Relaxed structures: Ti2PdNi3Al2

In Ti2PdNi3Al2, every Pd atom was replaced by Cu, Zn or Au. Each began in the structure of Ti2PdNi3Al2, and the atoms and the lattice relaxed within its symmetry.

Ti2PdNi3Al2 (P-4m2), relaxed in PBEsol (our DFT code):
{"group": "P-4m2", "cell": {"a": 4.18, "c": 5.953}, "sites": [["Al", "2g", 0, 0.5, 0.7554], ["Ni", "1a", 0, 0, 0], ["Ni", "1b", 0.5, 0.5, 0], ["Ni", "1c", 0.5, 0.5, 0.5], ["Pd", "1d", 0, 0, 0.5], ["Ti", "2g", 0, 0.5, 0.2363]]}

Ti2PdNi3Al2 (P-4m2), relaxed in LDA (VASP):
{"group": "P-4m2", "cell": {"a": 4.14, "c": 5.913}, "sites": [["Al", "2g", 0, 0.5, 0.7556], ["Ni", "1a", 0, 0, 0], ["Ni", "1b", 0.5, 0.5, 0], ["Ni", "1c", 0.5, 0.5, 0.5], ["Pd", "1d", 0, 0, 0.5], ["Ti", "2g", 0, 0.5, 0.2356]]}

Ti2PdNi3Al2 (P-4m2), relaxed in r2SCAN-L (VASP):
{"group": "P-4m2", "cell": {"a": 4.206, "c": 5.998}, "sites": [["Al", "2g", 0, 0.5, 0.7566], ["Ni", "1a", 0, 0, 0], ["Ni", "1b", 0.5, 0.5, 0], ["Ni", "1c", 0.5, 0.5, 0.5], ["Pd", "1d", 0, 0, 0.5], ["Ti", "2g", 0, 0.5, 0.2363]]}

Ti2PdNi3Al2 (P-4m2), relaxed in r2SCAN+rVV10 (our DFT code):
{"group": "P-4m2", "cell": {"a": 4.187, "c": 5.955}, "sites": [["Al", "2g", 0, 0.5, 0.7556], ["Ni", "1a", 0, 0, 0], ["Ni", "1b", 0.5, 0.5, 0], ["Ni", "1c", 0.5, 0.5, 0.5], ["Pd", "1d", 0, 0, 0.5], ["Ti", "2g", 0, 0.5, 0.2364]]}

Ti2PdNi3Al2 (P-4m2), relaxed in HSE06 (our DFT code):
{"group": "P-4m2", "cell": {"a": 4.191, "c": 5.977}, "sites": [["Al", "2g", 0, 0.5, 0.7565], ["Ni", "1a", 0, 0, 0], ["Ni", "1b", 0.5, 0.5, 0], ["Ni", "1c", 0.5, 0.5, 0.5], ["Pd", "1d", 0, 0, 0.5], ["Ti", "2g", 0, 0.5, 0.2352]]}

Ti2PdNi3Al2 (P-4m2), relaxed in WC (SIESTA):
{"group": "P-4m2", "cell": {"a": 4.181, "c": 5.969}, "sites": [["Al", "2g", 0, 0.5, 0.7561], ["Ni", "1a", 0, 0, 0], ["Ni", "1b", 0.5, 0.5, 0], ["Ni", "1c", 0.5, 0.5, 0.5], ["Pd", "1d", 0, 0, 0.5], ["Ti", "2g", 0, 0.5, 0.2366]]}

Ti2CuNi3Al2 (P-4m2), relaxed in PBEsol (our DFT code):
{"group": "P-4m2", "cell": {"a": 4.139, "c": 5.87}, "sites": [["Al", "2g", 0, 0.5, 0.7503], ["Cu", "1d", 0, 0, 0.5], ["Ni", "1a", 0, 0, 0], ["Ni", "1b", 0.5, 0.5, 0], ["Ni", "1c", 0.5, 0.5, 0.5], ["Ti", "2g", 0, 0.5, 0.2437]]}

Ti2CuNi3Al2 (P-4m2), relaxed in LDA (VASP):
{"group": "P-4m2", "cell": {"a": 4.101, "c": 5.816}, "sites": [["Al", "2g", 0, 0.5, 0.7502], ["Cu", "1d", 0, 0, 0.5], ["Ni", "1a", 0, 0, 0], ["Ni", "1b", 0.5, 0.5, 0], ["Ni", "1c", 0.5, 0.5, 0.5], ["Ti", "2g", 0, 0.5, 0.2435]]}

Ti2CuNi3Al2 (P-4m2), relaxed in r2SCAN-L (VASP):
{"group": "P-4m2", "cell": {"a": 4.164, "c": 5.903}, "sites": [["Al", "2g", 0, 0.5, 0.7504], ["Cu", "1d", 0, 0, 0.5], ["Ni", "1a", 0, 0, 0], ["Ni", "1b", 0.5, 0.5, 0], ["Ni", "1c", 0.5, 0.5, 0.5], ["Ti", "2g", 0, 0.5, 0.2438]]}

Ti2CuNi3Al2 (P-4m2), relaxed in r2SCAN+rVV10 (our DFT code):
{"group": "P-4m2", "cell": {"a": 4.143, "c": 5.873}, "sites": [["Al", "2g", 0, 0.5, 0.7502], ["Cu", "1d", 0, 0, 0.5], ["Ni", "1a", 0, 0, 0], ["Ni", "1b", 0.5, 0.5, 0], ["Ni", "1c", 0.5, 0.5, 0.5], ["Ti", "2g", 0, 0.5, 0.2439]]}

Ti2CuNi3Al2 (P-4m2), relaxed in HSE06 (our DFT code):
{"group": "P-4m2", "cell": {"a": 4.168, "c": 5.858}, "sites": [["Al", "2g", 0, 0.5, 0.75], ["Cu", "1d", 0, 0, 0.5], ["Ni", "1a", 0, 0, 0], ["Ni", "1b", 0.5, 0.5, 0], ["Ni", "1c", 0.5, 0.5, 0.5], ["Ti", "2g", 0, 0.5, 0.2416]]}

Ti2ZnNi3Al2 (P-4m2), relaxed in PBEsol (our DFT code):
{"group": "P-4m2", "cell": {"a": 4.168, "c": 5.909}, "sites": [["Al", "2g", 0, 0.5, 0.7571], ["Ni", "1a", 0, 0, 0], ["Ni", "1b", 0.5, 0.5, 0], ["Ni", "1c", 0.5, 0.5, 0.5], ["Ti", "2g", 0, 0.5, 0.2398], ["Zn", "1d", 0, 0, 0.5]]}

Ti2ZnNi3Al2 (P-4m2), relaxed in LDA (VASP):
{"group": "P-4m2", "cell": {"a": 4.127, "c": 5.86}, "sites": [["Al", "2g", 0, 0.5, 0.7571], ["Ni", "1a", 0, 0, 0], ["Ni", "1b", 0.5, 0.5, 0], ["Ni", "1c", 0.5, 0.5, 0.5], ["Ti", "2g", 0, 0.5, 0.2399], ["Zn", "1d", 0, 0, 0.5]]}

Ti2ZnNi3Al2 (P-4m2), relaxed in r2SCAN-L (VASP):
{"group": "P-4m2", "cell": {"a": 4.192, "c": 5.944}, "sites": [["Al", "2g", 0, 0.5, 0.7572], ["Ni", "1a", 0, 0, 0], ["Ni", "1b", 0.5, 0.5, 0], ["Ni", "1c", 0.5, 0.5, 0.5], ["Ti", "2g", 0, 0.5, 0.2399], ["Zn", "1d", 0, 0, 0.5]]}

Ti2ZnNi3Al2 (P-4m2), relaxed in r2SCAN+rVV10 (our DFT code):
{"group": "P-4m2", "cell": {"a": 4.174, "c": 5.91}, "sites": [["Al", "2g", 0, 0.5, 0.7566], ["Ni", "1a", 0, 0, 0], ["Ni", "1b", 0.5, 0.5, 0], ["Ni", "1c", 0.5, 0.5, 0.5], ["Ti", "2g", 0, 0.5, 0.2397], ["Zn", "1d", 0, 0, 0.5]]}

Ti2ZnNi3Al2 (P-4m2), relaxed in HSE06 (our DFT code):
{"group": "P-4m2", "cell": {"a": 4.187, "c": 5.932}, "sites": [["Al", "2g", 0, 0.5, 0.7576], ["Ni", "1a", 0, 0, 0], ["Ni", "1b", 0.5, 0.5, 0], ["Ni", "1c", 0.5, 0.5, 0.5], ["Ti", "2g", 0, 0.5, 0.2381], ["Zn", "1d", 0, 0, 0.5]]}

Ti2ZnNi3Al2 (P-4m2), relaxed in WC (SIESTA):
{"group": "P-4m2", "cell": {"a": 4.166, "c": 5.896}, "sites": [["Al", "2g", 0, 0.5, 0.7559], ["Ni", "1a", 0, 0, 0], ["Ni", "1b", 0.5, 0.5, 0], ["Ni", "1c", 0.5, 0.5, 0.5], ["Ti", "2g", 0, 0.5, 0.2394], ["Zn", "1d", 0, 0, 0.5]]}

Ti2AuNi3Al2 (P-4m2), relaxed in PBEsol (our DFT code):
{"group": "P-4m2", "cell": {"a": 4.145, "c": 6.225}, "sites": [["Al", "2g", 0, 0.5, 0.7629], ["Au", "1d", 0, 0, 0.5], ["Ni", "1a", 0, 0, 0], ["Ni", "1b", 0.5, 0.5, 0], ["Ni", "1c", 0.5, 0.5, 0.5], ["Ti", "2g", 0, 0.5, 0.2289]]}

Ti2AuNi3Al2 (P-4m2), relaxed in LDA (VASP):
{"group": "P-4m2", "cell": {"a": 4.104, "c": 6.187}, "sites": [["Al", "2g", 0, 0.5, 0.7631], ["Au", "1d", 0, 0, 0.5], ["Ni", "1a", 0, 0, 0], ["Ni", "1b", 0.5, 0.5, 0], ["Ni", "1c", 0.5, 0.5, 0.5], ["Ti", "2g", 0, 0.5, 0.2279]]}

Ti2AuNi3Al2 (P-4m2), relaxed in r2SCAN-L (VASP):
{"group": "P-4m2", "cell": {"a": 4.17, "c": 6.275}, "sites": [["Al", "2g", 0, 0.5, 0.7644], ["Au", "1d", 0, 0, 0.5], ["Ni", "1a", 0, 0, 0], ["Ni", "1b", 0.5, 0.5, 0], ["Ni", "1c", 0.5, 0.5, 0.5], ["Ti", "2g", 0, 0.5, 0.2291]]}

Ti2AuNi3Al2 (P-4m2), relaxed in r2SCAN+rVV10 (our DFT code):
{"group": "P-4m2", "cell": {"a": 4.155, "c": 6.214}, "sites": [["Al", "2g", 0, 0.5, 0.7627], ["Au", "1d", 0, 0, 0.5], ["Ni", "1a", 0, 0, 0], ["Ni", "1b", 0.5, 0.5, 0], ["Ni", "1c", 0.5, 0.5, 0.5], ["Ti", "2g", 0, 0.5, 0.2293]]}

Ti2AuNi3Al2 (P-4m2), relaxed in HSE06 (our DFT code):
{"group": "P-4m2", "cell": {"a": 4.171, "c": 6.208}, "sites": [["Al", "2g", 0, 0.5, 0.7636], ["Au", "1d", 0, 0, 0.5], ["Ni", "1a", 0, 0, 0], ["Ni", "1b", 0.5, 0.5, 0], ["Ni", "1c", 0.5, 0.5, 0.5], ["Ti", "2g", 0, 0.5, 0.2293]]}
